Tetragonal V4Mn5 from first principles

V4Mn5 was modelled from V4W5 (I4/mmm) by replacing W by Mn.

Method
VASP relaxed the cell in r2SCAN, with PBE PAW potentials (V_sv, Mn_pv), a 500 eV cutoff, Gaussian smearing of 0.1 eV. That geometry also served for GAM (VASP). A copy was also relaxed with PBEsol (VASP) and the machine-learned potential PET-OMat-S.

Computing times, on virtual CPUs of a shared AMD EPYC server
Method | k-points | One run
r2SCAN (VASP) | 11×11×11 | not given
r2SCAN (GPAW) | 11×11×11 | 18 min on 8 CPUs
PBEsol (VASP) | 11×11×11 | not given
GAM (VASP) | 11×11×11 | not given
PET-OMat-S | n/a | 1 s on 1 CPU
One run is the wall time to compute the 9-atom cell from scratch, at fixed geometry with those k-points, plus any analysis of its bands, orbitals and charges, which differs between methods.

The properties listed below are for a state with no moment on Mn. The formation energy's elemental references include antiferromagnetic fcc Mn. GAM is a nonseparable gradient functional of the Minnesota family, made for molecules, including those with transition metals. The density of states is a broadened average over interpolated bands, and can be 20% or more from the value at the Fermi level itself.

Structure
{"space_group": "I4/mmm (No. 139)", "abc_angstrom": [8.544, 8.544, 2.852], "angles": [90, 90, 90], "sites": [["V", "8h", 0.3353, 0.3353, 0], ["Mn", "2a", 0, 0, 0], ["Mn", "8i", 0, 0.3346, 0]]}

Properties
Method | Formation energy (eV/atom) | Volume per atom (Å³) | Bulk modulus (GPa) | Density of states at E_F (states/eV per atom)
r2SCAN | 0.046 | 11.57 | n/a | 0.85
PBEsol | −0.188 | 11.34 | n/a | 0.97
PET-OMat-S | −0.178 | 11.79 | 199 | n/a
GAM | n/a | n/a | n/a | 1.03

It has no band gap in r2SCAN, and the states at the Fermi level are mainly Mn d and V d.

Stability
At 0 K, PET-OMat-S finds no imaginary vibration in a supercell of 18 atoms. In r2SCAN it is unstable against its elements.